Relaxed structures: La2ScInO6

Biaxial strain was applied to La2ScInO6 in the (001) plane. Positive strain is tensile. Indices refer to the conventional cell of the ordered crystal (P21/c). The atoms and the rest of the lattice relaxed, so that the only stress is the imposed one.

La2ScInO6 (P21/c), -2.4% biaxial strain in the (001) plane, relaxed in PBEsol:
{"group": "P2_1/c", "cell": {"a": 5.532, "b": 5.713, "c": 9.994, "beta": 123.48}, "sites": [["In", "2b", 0.5, 0, 0], ["La", "4e", 0.2346, 0.5497, 0.7508], ["O", "4e", 0.134, 0.7045, 0.4401], ["O", "4e", 0.2419, 0.1958, 0.4435], ["O", "4e", 0.3466, 0.5352, 0.2437], ["Sc", "2c", 0, 0, 0.5]]}

La2ScInO6 (P21/c), -1.2% biaxial strain in the (001) plane, relaxed in PBEsol:
{"group": "P2_1/c", "cell": {"a": 5.6, "b": 5.783, "c": 9.949, "beta": 124.21}, "sites": [["In", "2b", 0.5, 0, 0], ["La", "4e", 0.2354, 0.5505, 0.7508], ["O", "4e", 0.1351, 0.7057, 0.4401], ["O", "4e", 0.2405, 0.1964, 0.4437], ["O", "4e", 0.3504, 0.5382, 0.2444], ["Sc", "2c", 0, 0, 0.5]]}

La2ScInO6 (P21/c), +1.2% biaxial strain in the (001) plane, relaxed in PBEsol:
{"group": "P2_1/c", "cell": {"a": 5.736, "b": 5.924, "c": 9.867, "beta": 125.45}, "sites": [["In", "2b", 0.5, 0, 0], ["La", "4e", 0.2645, 0.5527, 0.7509], ["O", "4e", 0.1347, 0.5432, 0.2457], ["O", "4e", 0.2538, 0.2056, 0.0592], ["O", "4e", 0.3512, 0.6947, 0.0556], ["Sc", "2c", 0, 0, 0.5]]}

La2ScInO6 (P21/c), +2.4% biaxial strain in the (001) plane, relaxed in PBEsol:
{"group": "P2_1/c", "cell": {"a": 5.804, "b": 5.994, "c": 9.835, "beta": 126.02}, "sites": [["In", "2b", 0.5, 0, 0], ["La", "4e", 0.2633, 0.5538, 0.7509], ["O", "4e", 0.1337, 0.5453, 0.2463], ["O", "4e", 0.252, 0.2045, 0.0585], ["O", "4e", 0.3507, 0.6927, 0.0549], ["Sc", "2c", 0, 0, 0.5]]}

La2ScInO6 (P21/c), +2.4% biaxial strain in the (001) plane, other dimensions held, relaxed in PBEsol:
{"group": "P2_1/c", "cell": {"a": 5.804, "b": 5.994, "c": 9.986, "beta": 125.51}, "sites": [["In", "2b", 0.5, 0, 0], ["La", "4e", 0.265, 0.5528, 0.7511], ["O", "4e", 0.1335, 0.5454, 0.2456], ["O", "4e", 0.2554, 0.2053, 0.0603], ["O", "4e", 0.3514, 0.6941, 0.0564], ["Sc", "2c", 0, 0, 0.5]]}
